Relaxed structures: HfZrTi2N2

Films of HfZrTi2N2 with (100) faces were cut to different thicknesses. Each has the bulk's composition, and bare surfaces. Indices refer to the conventional cell of the ordered crystal (Cmmm). The in-plane lattice was held at the bulk's, and all atoms relaxed.

The (100) surface of HfZrTi2N2 (Cmmm), 3.5 Å film, relaxed in PBEsol:
12
Lattice="7.5432 0 0 0 6.2713 0 0 0 15.7586" pbc="T T F"
Ti 0 1.566 6.61
Ti 0 4.705 6.61
N 0 0 7.879
Zr 2.263 0 7.879
Zr 5.28 0 7.879
N 3.772 1.598 7.879
N 0 3.136 7.879
Hf 2.257 3.136 7.879
Hf 5.286 3.136 7.879
N 3.772 4.673 7.879
Ti 0 1.566 9.149
Ti 0 4.705 9.149

The (100) surface of HfZrTi2N2 (Cmmm), 7.0 Å film, relaxed in PBEsol:
24
Lattice="7.5432 0 0 0 6.2713 0 0 0 19.234" pbc="T T F"
Ti 0 1.569 6.631
Ti 0 4.703 6.631
N 3.772 1.599 7.845
N 3.772 4.673 7.845
N 0 0 7.858
Zr 2.243 0 7.884
Zr 5.3 0 7.884
N 0 3.136 7.852
Hf 2.241 3.136 7.917
Hf 5.302 3.136 7.917
Ti 0 1.568 9.248
Ti 0 4.703 9.248
Ti 3.772 1.568 9.986
Ti 3.772 4.703 9.986
Zr 1.528 0 11.35
Zr 6.015 0 11.35
Hf 1.531 3.136 11.317
Hf 6.012 3.136 11.317
N 3.772 0 11.375
N 0 1.599 11.389
N 3.772 3.136 11.382
N 0 4.673 11.389
Ti 3.772 1.569 12.603
Ti 3.772 4.703 12.603

The (100) surface of HfZrTi2N2 (Cmmm), 10.4 Å film, relaxed in PBEsol:
36
Lattice="7.5432 0 0 0 6.2713 0 0 0 22.7094" pbc="T T F"
Ti 0 1.573 6.64
Ti 0 4.699 6.64
N 3.772 1.597 7.823
N 3.772 4.674 7.823
N 0 0 7.884
Zr 2.243 0 7.866
Zr 5.3 0 7.866
N 0 3.136 7.886
Hf 2.24 3.136 7.904
Hf 5.304 3.136 7.904
Ti 0 1.568 9.269
Ti 0 4.704 9.269
Ti 3.772 1.572 9.986
Ti 3.772 4.7 9.986
Zr 1.573 0 11.355
N 3.772 0 11.355
Zr 5.97 0 11.355
N 0 1.596 11.355
Hf 1.579 3.136 11.355
N 3.772 3.136 11.355
Hf 5.964 3.136 11.355
N 0 4.675 11.355
Ti 3.772 1.572 12.724
Ti 3.772 4.7 12.724
Ti 0 1.568 13.441
Ti 0 4.704 13.441
N 0 0 14.825
Zr 2.243 0 14.843
Zr 5.3 0 14.843
N 0 3.136 14.823
Hf 2.24 3.136 14.806
Hf 5.304 3.136 14.806
N 3.772 1.597 14.886
N 3.772 4.674 14.886
Ti 0 1.573 16.069
Ti 0 4.699 16.069
